Crystal record: Pb2Zn2Se2TeS (P3m1)

Pb2Zn2Se2TeS was derived from HgZnSeTe (P3m1; itself made from ZnTe by substitution) by making a 1 + 1 superlattice of Te and S (0001) planes (on the ordered crystal's own axes), then replacing Hg by Pb.

Structure relaxed by PBEsol in our DFT code. Also run on that structure: the hybrid r2SCANh (VASP). Relaxed separately: the machine-learned potential PET-MAD-S 1.6.

Computing times, on virtual CPUs of a shared Intel Xeon (Granite Rapids) server
Method | k-points | One run
PBEsol (our DFT code) | 8×8×2 | 1.8 min on 1 CPU
r2SCAN (our DFT code) | 8×8×2 | 54 s on 1 CPU
r2SCANh (VASP) | 4×4×1 | not given
PET-MAD-S 1.6 | n/a | under 1 s on 1 CPU
One run is the wall time to compute the 8-atom cell from scratch, at fixed geometry with those k-points, plus any analysis of its bands, orbitals and charges, which differs between methods.

A machine-learned potential finds that this structure, once disturbed, distorts and gains at least 46 meV per atom. The r2SCANh k-mesh misses a band edge, which was reached by a step of 0.14 eV along the PBEsol bands. Spin-orbit coupling is left out of the properties listed below, though the crystal holds Pb and Te. The formation energy's elemental references include the S8 molecule. In PBEsol, the valence edge lies off the points of symmetry and was only roughly located, which at times puts the hole mass 10% or more off.

The crystal is trigonal (P3m1). Its primitive cell in fractional coordinates:
a, b, c = 4.071, 4.071, 16.399 Å; α, β, γ = 90°, 90°, 120°
Zn 0.6667 0.3333 0.4899
Zn 0.6667 0.3333 0.0126
Se 0.3333 0.6667 0.449
Se 0.3333 0.6667 0.9708
S 0.6667 0.3333 0.16
Te 0.6667 0.3333 0.6563
Pb 0.3333 0.6667 0.2443
Pb 0.3333 0.6667 0.7672

At 0 K, PBEsol finds a vibration that is very soft or unstable.

Property | Method and value
Band gap (eV) | PBEsol gives 0.54, r2SCANh gives 1.18
Formation energy (eV/atom) | PBEsol gives −0.386, PET-MAD-S 1.6 gives −0.560
Volume per atom (Å³) | PBEsol gives 29.42, PET-MAD-S 1.6 gives 30.45
Harmonic-mean electron mass (m_e) | PBEsol gives 0.374
Harmonic-mean hole mass (m_e) | PBEsol gives 0.50

In PBEsol the gap is indirect; the valence edge is mainly Se p, Te p and S p; the conduction edge is mainly Pb p.